Relaxed structures: Hf3S5Te

In Hf3S5Te, one S atom in 20 (site 3 of 5) was replaced by Cl, As or I. All runs used one cell of 36 atoms, in which the atoms and the lattice relaxed.

Cl substituting for S (site 3 of 5) in Hf3S5Te (P3m1), 1 in 20, relaxed in r2SCAN+D3(BJ):
{"group": "P3m1", "cell": {"a": 7.342, "c": 18.205}, "sites": [["Cl", "1a", 0, 0, 0.4248], ["Hf", "1b", "1/3", "2/3", 0.343], ["Hf", "1b", "1/3", "2/3", 0.6649], ["Hf", "1b", "1/3", "2/3", 0.9816], ["Hf", "3d", 0.3333, 0.1666, 0.9818], ["Hf", "3d", 0.3335, 0.1668, 0.665], ["Hf", "3d", 0.3455, 0.1728, 0.3411], ["S", "1a", 0, 0, 0.7429], ["S", "1c", "2/3", "1/3", 0.2605], ["S", "1c", "2/3", "1/3", 0.587], ["S", "1c", "2/3", "1/3", 0.908], ["S", "3d", 0.0003, 0.5001, 0.7429], ["S", "3d", 0.1648, 0.3296, 0.266], ["S", "3d", 0.1666, 0.3333, 0.9079], ["S", "3d", 0.1666, 0.3333, 0.5868], ["S", "3d", 0.5011, 0.0021, 0.421], ["Te", "1a", 0, 0, 0.0875], ["Te", "3d", 0.0003, 0.5002, 0.0875]]}

Cl substituting for S (site 3 of 5) in Hf3S5Te (P3m1), 1 in 20, relaxed in rVV10:
{"group": "P3m1", "cell": {"a": 7.412, "c": 18.162}, "sites": [["Cl", "1a", 0, 0, 0.427], ["Hf", "1b", "1/3", "2/3", 0.3437], ["Hf", "1b", "1/3", "2/3", 0.6645], ["Hf", "1b", "1/3", "2/3", 0.9806], ["Hf", "3d", 0.3332, 0.1666, 0.9808], ["Hf", "3d", 0.3335, 0.1668, 0.6647], ["Hf", "3d", 0.3458, 0.1729, 0.3418], ["S", "1a", 0, 0, 0.7439], ["S", "1c", "2/3", "1/3", 0.2597], ["S", "1c", "2/3", "1/3", 0.5854], ["S", "1c", "2/3", "1/3", 0.9059], ["S", "3d", 0.0002, 0.5001, 0.7439], ["S", "3d", 0.1648, 0.3296, 0.2653], ["S", "3d", 0.1666, 0.3332, 0.9058], ["S", "3d", 0.1667, 0.3334, 0.5852], ["S", "3d", 0.501, 0.0021, 0.423], ["Te", "1a", 0, 0, 0.0896], ["Te", "3d", 0.0005, 0.5002, 0.0895]]}

Cl substituting for S (site 3 of 5) in Hf3S5Te (P3m1), 1 in 20, relaxed in HSE06+D3(BJ):
{"group": "P3m1", "cell": {"a": 7.264, "c": 17.563}, "sites": [["Cl", "1a", 0, 0, 0.4266], ["Hf", "1b", "1/3", "2/3", 0.3417], ["Hf", "1b", "1/3", "2/3", 0.6651], ["Hf", "1b", "1/3", "2/3", 0.9826], ["Hf", "3d", 0.3333, 0.1666, 0.983], ["Hf", "3d", 0.3335, 0.1668, 0.6652], ["Hf", "3d", 0.345, 0.1725, 0.3399], ["S", "1a", 0, 0, 0.7465], ["S", "1c", "2/3", "1/3", 0.2557], ["S", "1c", "2/3", "1/3", 0.5837], ["S", "1c", "2/3", "1/3", 0.9055], ["S", "3d", 0.0002, 0.5001, 0.7465], ["S", "3d", 0.1649, 0.3298, 0.2612], ["S", "3d", 0.1666, 0.3331, 0.9053], ["S", "3d", 0.1667, 0.3335, 0.5836], ["S", "3d", 0.5009, 0.0019, 0.4232], ["Te", "1a", 0, 0, 0.0923], ["Te", "3d", 0.0006, 0.5003, 0.0922]]}

As substituting for S (site 3 of 5) in Hf3S5Te (P3m1), 1 in 20, relaxed in r2SCAN+D3(BJ):
{"group": "P3m1", "cell": {"a": 7.348, "c": 18.061}, "sites": [["As", "1a", 0, 0, 0.429], ["Hf", "1b", "1/3", "2/3", 0.3416], ["Hf", "1b", "1/3", "2/3", 0.6635], ["Hf", "1b", "1/3", "2/3", 0.9828], ["Hf", "3d", 0.3311, 0.1656, 0.3409], ["Hf", "3d", 0.3334, 0.1667, 0.9828], ["Hf", "3d", 0.3335, 0.1668, 0.6646], ["S", "1a", 0, 0, 0.7436], ["S", "1c", "2/3", "1/3", 0.2614], ["S", "1c", "2/3", "1/3", 0.5866], ["S", "1c", "2/3", "1/3", 0.9088], ["S", "3d", 0.0006, 0.5003, 0.7434], ["S", "3d", 0.0013, 0.5006, 0.4189], ["S", "3d", 0.1662, 0.3324, 0.5866], ["S", "3d", 0.1667, 0.3333, 0.9088], ["S", "3d", 0.1676, 0.3352, 0.261], ["Te", "1a", 0, 0, 0.0905], ["Te", "3d", 0, 0.5, 0.0905]]}

As substituting for S (site 3 of 5) in Hf3S5Te (P3m1), 1 in 20, relaxed in rVV10:
{"group": "P3m1", "cell": {"a": 7.426, "c": 18.057}, "sites": [["As", "1a", 0, 0, 0.4315], ["Hf", "1b", "1/3", "2/3", 0.3424], ["Hf", "1b", "1/3", "2/3", 0.6631], ["Hf", "1b", "1/3", "2/3", 0.9817], ["Hf", "3d", 0.331, 0.1655, 0.3412], ["Hf", "3d", 0.3334, 0.1667, 0.9817], ["Hf", "3d", 0.3338, 0.1669, 0.6649], ["S", "1a", 0, 0, 0.7448], ["S", "1c", "2/3", "1/3", 0.2606], ["S", "1c", "2/3", "1/3", 0.5857], ["S", "1c", "2/3", "1/3", 0.9069], ["S", "3d", 0.0009, 0.5004, 0.7445], ["S", "3d", 0.0011, 0.5005, 0.4204], ["S", "3d", 0.166, 0.3319, 0.5856], ["S", "3d", 0.1666, 0.3333, 0.9069], ["S", "3d", 0.1677, 0.3353, 0.2604], ["Te", "1a", 0, 0, 0.0916], ["Te", "3d", 0, 0.5, 0.0917]]}

As substituting for S (site 3 of 5) in Hf3S5Te (P3m1), 1 in 20, relaxed in HSE06+D3(BJ):
{"group": "P3m1", "cell": {"a": 7.266, "c": 17.439}, "sites": [["As", "1a", 0, 0, 0.432], ["Hf", "1b", "1/3", "2/3", 0.3413], ["Hf", "1b", "1/3", "2/3", 0.6629], ["Hf", "1b", "1/3", "2/3", 0.9836], ["Hf", "3d", 0.3308, 0.1654, 0.3405], ["Hf", "3d", 0.3334, 0.1667, 0.9835], ["Hf", "3d", 0.3336, 0.1668, 0.6644], ["S", "1a", 0, 0, 0.7468], ["S", "1c", "2/3", "1/3", 0.2574], ["S", "1c", "2/3", "1/3", 0.583], ["S", "1c", "2/3", "1/3", 0.9058], ["S", "3d", 0.001, 0.5005, 0.4217], ["S", "3d", 0.0011, 0.5005, 0.7464], ["S", "3d", 0.1658, 0.3317, 0.5828], ["S", "3d", 0.1667, 0.3334, 0.9059], ["S", "3d", 0.1678, 0.3356, 0.257], ["Te", "1a", 0, 0, 0.095], ["Te", "3d", 0.5, 0.0001, 0.0951]]}

I substituting for S (site 3 of 5) in Hf3S5Te (P3m1), 1 in 20, relaxed in r2SCAN+D3(BJ):
{"group": "P3m1", "cell": {"a": 7.366, "c": 18.498}, "sites": [["Hf", "1b", "1/3", "2/3", 0.337], ["Hf", "1b", "1/3", "2/3", 0.6711], ["Hf", "1b", "1/3", "2/3", 0.9813], ["Hf", "3d", 0.3333, 0.1666, 0.9816], ["Hf", "3d", 0.3339, 0.167, 0.67], ["Hf", "3d", 0.348, 0.174, 0.3339], ["I", "1a", 0, 0, 0.4389], ["S", "1a", 0, 0, 0.7461], ["S", "1c", "2/3", "1/3", 0.2539], ["S", "1c", "2/3", "1/3", 0.5929], ["S", "1c", "2/3", "1/3", 0.9093], ["S", "3d", 0.1649, 0.3297, 0.2613], ["S", "3d", 0.1666, 0.3332, 0.9091], ["S", "3d", 0.1676, 0.3351, 0.5937], ["S", "3d", 0.5004, 0.0008, 0.7468], ["S", "3d", 0.5012, 0.0025, 0.413], ["Te", "1a", 0, 0, 0.0854], ["Te", "3d", 0.0005, 0.5003, 0.0853]]}

I substituting for S (site 3 of 5) in Hf3S5Te (P3m1), 1 in 20, relaxed in rVV10:
{"group": "P3m1", "cell": {"a": 7.438, "c": 18.442}, "sites": [["Hf", "1b", "1/3", "2/3", 0.3381], ["Hf", "1b", "1/3", "2/3", 0.671], ["Hf", "1b", "1/3", "2/3", 0.9802], ["Hf", "3d", 0.3332, 0.1666, 0.9807], ["Hf", "3d", 0.334, 0.167, 0.6696], ["Hf", "3d", 0.3482, 0.1741, 0.3345], ["I", "1a", 0, 0, 0.4411], ["S", "1a", 0, 0, 0.747], ["S", "1c", "2/3", "1/3", 0.253], ["S", "1c", "2/3", "1/3", 0.591], ["S", "1c", "2/3", "1/3", 0.9074], ["S", "3d", 0.1649, 0.3299, 0.2607], ["S", "3d", 0.1665, 0.3331, 0.9071], ["S", "3d", 0.1678, 0.3357, 0.592], ["S", "3d", 0.5005, 0.0011, 0.7478], ["S", "3d", 0.5013, 0.0026, 0.4151], ["Te", "1a", 0, 0, 0.0874], ["Te", "3d", 0.0007, 0.5004, 0.0872]]}

I substituting for S (site 3 of 5) in Hf3S5Te (P3m1), 1 in 20, relaxed in HSE06+D3(BJ):
{"group": "P3m1", "cell": {"a": 7.284, "c": 17.792}, "sites": [["Hf", "1b", "1/3", "2/3", 0.3373], ["Hf", "1b", "1/3", "2/3", 0.6711], ["Hf", "1b", "1/3", "2/3", 0.9822], ["Hf", "3d", 0.3333, 0.1666, 0.9828], ["Hf", "3d", 0.3341, 0.1671, 0.6692], ["Hf", "3d", 0.3473, 0.1737, 0.3333], ["I", "1a", 0, 0, 0.4409], ["S", "1a", 0, 0, 0.7488], ["S", "1c", "2/3", "1/3", 0.2496], ["S", "1c", "2/3", "1/3", 0.5881], ["S", "1c", "2/3", "1/3", 0.9066], ["S", "3d", 0.1655, 0.3309, 0.2572], ["S", "3d", 0.1665, 0.3329, 0.9063], ["S", "3d", 0.1682, 0.3364, 0.5894], ["S", "3d", 0.5008, 0.0015, 0.7498], ["S", "3d", 0.5014, 0.0029, 0.4166], ["Te", "1a", 0, 0, 0.0905], ["Te", "3d", 0.0009, 0.5005, 0.0903]]}
